Relaxed structures: Ti2Ge

In Ti2Ge, one Ge atom in 10 was replaced by Sn or Pb. All runs used one cell of 30 atoms, in which the atoms and the lattice relaxed.

Ti2Ge (I4/mmm), relaxed in r2SCAN:
{"group": "I4/mmm", "cell": {"a": 3.677, "c": 14.343}, "sites": [["Ge", "4e", 0, 0, 0.3613], ["Ti", "4c", 0, 0.5, 0], ["Ti", "4e", 0, 0, 0.1778]]}

Ti2Ge (I4/mmm), relaxed in PBEsol:
{"group": "I4/mmm", "cell": {"a": 3.633, "c": 14.294}, "sites": [["Ge", "4e", 0, 0, 0.3613], ["Ti", "4c", 0, 0.5, 0], ["Ti", "4e", 0, 0, 0.1788]]}

Ti2Ge (I4/mmm), relaxed in r2SCAN+SOC:
{"group": "I4/mmm", "cell": {"a": 3.676, "c": 14.346}, "sites": [["Ge", "4e", 0, 0, 0.3613], ["Ti", "4c", 0, 0.5, 0], ["Ti", "4e", 0, 0, 0.1779]]}

Ti2Ge (I4/mmm), relaxed in HSE12s:
{"group": "I4/mmm", "cell": {"a": 3.671, "c": 14.252}, "sites": [["Ge", "4e", 0, 0, 0.3617], ["Ti", "4c", 0, 0.5, 0], ["Ti", "4e", 0, 0, 0.1779]]}

Ti2Ge (I4/mmm), relaxed in HSE06:
{"group": "I4/mmm", "cell": {"a": 3.666, "c": 14.304}, "sites": [["Ge", "4e", 0, 0, 0.3615], ["Ti", "4c", 0, 0.5, 0], ["Ti", "4e", 0, 0, 0.1781]]}

Sn substituting for Ge in Ti2Ge (I4/mmm), 1 in 10, relaxed in r2SCAN:
{"group": "I4", "cell": {"a": 8.271, "c": 14.424}, "sites": [["Ge", "2a", 0, 0, 0.2389], ["Ge", "8c", 0.0998, 0.3002, 0.7386], ["Ge", "8c", 0.1055, 0.2979, 0.4621], ["Sn", "2a", 0, 0, 0.9571], ["Ti", "2a", 0, 0, 0.4222], ["Ti", "2a", 0, 0, 0.7692], ["Ti", "4b", 0, 0.5, 0.0994], ["Ti", "8c", 0.0974, 0.7987, 0.6001], ["Ti", "8c", 0.0993, 0.2992, 0.2781], ["Ti", "8c", 0.1013, 0.7975, 0.1034], ["Ti", "8c", 0.103, 0.3145, 0.9211]]}

Sn substituting for Ge in Ti2Ge (I4/mmm), 1 in 10, relaxed in PBEsol:
{"group": "I4", "cell": {"a": 8.173, "c": 14.37}, "sites": [["Ge", "2a", 0, 0, 0.2391], ["Ge", "8c", 0.0998, 0.3005, 0.7386], ["Ge", "8c", 0.1057, 0.2979, 0.4622], ["Sn", "2a", 0, 0, 0.957], ["Ti", "2a", 0, 0, 0.4214], ["Ti", "2a", 0, 0, 0.7699], ["Ti", "4b", 0, 0.5, 0.0993], ["Ti", "8c", 0.0978, 0.7988, 0.6001], ["Ti", "8c", 0.0995, 0.2992, 0.2792], ["Ti", "8c", 0.1015, 0.7979, 0.1034], ["Ti", "8c", 0.1027, 0.3143, 0.9201]]}

Sn substituting for Ge in Ti2Ge (I4/mmm), 1 in 10, relaxed in r2SCAN+SOC:
{"group": "I4", "cell": {"a": 8.269, "c": 14.421}, "sites": [["Ge", "2a", 0, 0, 0.239], ["Ge", "8c", 0.0998, 0.3003, 0.7387], ["Ge", "8c", 0.1056, 0.2979, 0.4621], ["Sn", "2a", 0, 0, 0.957], ["Ti", "2a", 0, 0, 0.4222], ["Ti", "2a", 0, 0, 0.7691], ["Ti", "4b", 0, 0.5, 0.0993], ["Ti", "8c", 0.0974, 0.7987, 0.6001], ["Ti", "8c", 0.0993, 0.2991, 0.278], ["Ti", "8c", 0.1013, 0.7976, 0.1034], ["Ti", "8c", 0.103, 0.3146, 0.9212]]}

Sn substituting for Ge in Ti2Ge (I4/mmm), 1 in 10, relaxed in HSE12s:
{"group": "I4", "cell": {"a": 8.255, "c": 14.33}, "sites": [["Ge", "2a", 0, 0, 0.2387], ["Ge", "8c", 0.0998, 0.3002, 0.7383], ["Ge", "8c", 0.1058, 0.2978, 0.4624], ["Sn", "2a", 0, 0, 0.9571], ["Ti", "2a", 0, 0, 0.4221], ["Ti", "2a", 0, 0, 0.7692], ["Ti", "4b", 0, 0.5, 0.0991], ["Ti", "8c", 0.0974, 0.7986, 0.6002], ["Ti", "8c", 0.0993, 0.299, 0.278], ["Ti", "8c", 0.1008, 0.7976, 0.1038], ["Ti", "8c", 0.1029, 0.3149, 0.921]]}

Sn substituting for Ge in Ti2Ge (I4/mmm), 1 in 10, relaxed in HSE06:
{"group": "I4", "cell": {"a": 8.244, "c": 14.38}, "sites": [["Ge", "2a", 0, 0, 0.2387], ["Ge", "8c", 0.0998, 0.3, 0.7384], ["Ge", "8c", 0.106, 0.2977, 0.4623], ["Sn", "2a", 0, 0, 0.9573], ["Ti", "2a", 0, 0, 0.4218], ["Ti", "2a", 0, 0, 0.7696], ["Ti", "4b", 0, 0.5, 0.0991], ["Ti", "8c", 0.0968, 0.7982, 0.6001], ["Ti", "8c", 0.0993, 0.2989, 0.2783], ["Ti", "8c", 0.1001, 0.7969, 0.1038], ["Ti", "8c", 0.1029, 0.3149, 0.9207]]}

Pb substituting for Ge in Ti2Ge (I4/mmm), 1 in 10, relaxed in r2SCAN:
{"group": "I4", "cell": {"a": 8.285, "c": 14.44}, "sites": [["Ge", "2a", 0, 0, 0.2389], ["Ge", "8c", 0.0997, 0.3002, 0.7387], ["Ge", "8c", 0.107, 0.2974, 0.4624], ["Pb", "2a", 0, 0, 0.9555], ["Ti", "2a", 0, 0, 0.4221], ["Ti", "2a", 0, 0, 0.7669], ["Ti", "4b", 0, 0.5, 0.0992], ["Ti", "8c", 0.0969, 0.7983, 0.6001], ["Ti", "8c", 0.0992, 0.2988, 0.2781], ["Ti", "8c", 0.1017, 0.7969, 0.1045], ["Ti", "8c", 0.1038, 0.3183, 0.9209]]}

Pb substituting for Ge in Ti2Ge (I4/mmm), 1 in 10, relaxed in PBEsol:
{"group": "I4", "cell": {"a": 8.188, "c": 14.387}, "sites": [["Ge", "2a", 0, 0, 0.0391], ["Ge", "8c", 0.0997, 0.3006, 0.5386], ["Ge", "8c", 0.1073, 0.2973, 0.2625], ["Pb", "2a", 0, 0, 0.7555], ["Ti", "2a", 0, 0, 0.2214], ["Ti", "2a", 0, 0, 0.5675], ["Ti", "4b", 0, 0.5, 0.3991], ["Ti", "8c", 0.0973, 0.7985, 0.4001], ["Ti", "8c", 0.0995, 0.2989, 0.0792], ["Ti", "8c", 0.1018, 0.7973, 0.9044], ["Ti", "8c", 0.1035, 0.3183, 0.7198]]}

Pb substituting for Ge in Ti2Ge (I4/mmm), 1 in 10, relaxed in r2SCAN+SOC:
{"group": "I4", "cell": {"a": 8.282, "c": 14.434}, "sites": [["Ge", "2a", 0, 0, 0.2389], ["Ge", "8c", 0.0997, 0.3002, 0.7387], ["Ge", "8c", 0.1068, 0.2974, 0.4623], ["Pb", "2a", 0, 0, 0.9557], ["Ti", "2a", 0, 0, 0.4222], ["Ti", "2a", 0, 0, 0.7672], ["Ti", "4b", 0, 0.5, 0.0991], ["Ti", "8c", 0.0971, 0.7984, 0.6001], ["Ti", "8c", 0.0991, 0.2987, 0.278], ["Ti", "8c", 0.1017, 0.7969, 0.1044], ["Ti", "8c", 0.1037, 0.318, 0.921]]}

Pb substituting for Ge in Ti2Ge (I4/mmm), 1 in 10, relaxed in HSE12s:
{"group": "I4", "cell": {"a": 8.269, "c": 14.345}, "sites": [["Ge", "2a", 0, 0, 0.2387], ["Ge", "8c", 0.0996, 0.3002, 0.7384], ["Ge", "8c", 0.1072, 0.2971, 0.4626], ["Pb", "2a", 0, 0, 0.9557], ["Ti", "2a", 0, 0, 0.422], ["Ti", "2a", 0, 0, 0.767], ["Ti", "4b", 0, 0.5, 0.0987], ["Ti", "8c", 0.0971, 0.7983, 0.6001], ["Ti", "8c", 0.0992, 0.2985, 0.278], ["Ti", "8c", 0.1012, 0.7969, 0.1049], ["Ti", "8c", 0.1037, 0.3187, 0.9207]]}

Pb substituting for Ge in Ti2Ge (I4/mmm), 1 in 10, relaxed in HSE06:
{"group": "I4", "cell": {"a": 8.259, "c": 14.395}, "sites": [["Ge", "2a", 0, 0, 0.2386], ["Ge", "8c", 0.0997, 0.3, 0.7385], ["Ge", "8c", 0.1074, 0.2971, 0.4625], ["Pb", "2a", 0, 0, 0.9558], ["Ti", "2a", 0, 0, 0.4218], ["Ti", "2a", 0, 0, 0.7674], ["Ti", "4b", 0, 0.5, 0.0987], ["Ti", "8c", 0.0965, 0.7978, 0.6], ["Ti", "8c", 0.0991, 0.2985, 0.2783], ["Ti", "8c", 0.1004, 0.7962, 0.1049], ["Ti", "8c", 0.1036, 0.3188, 0.9205]]}
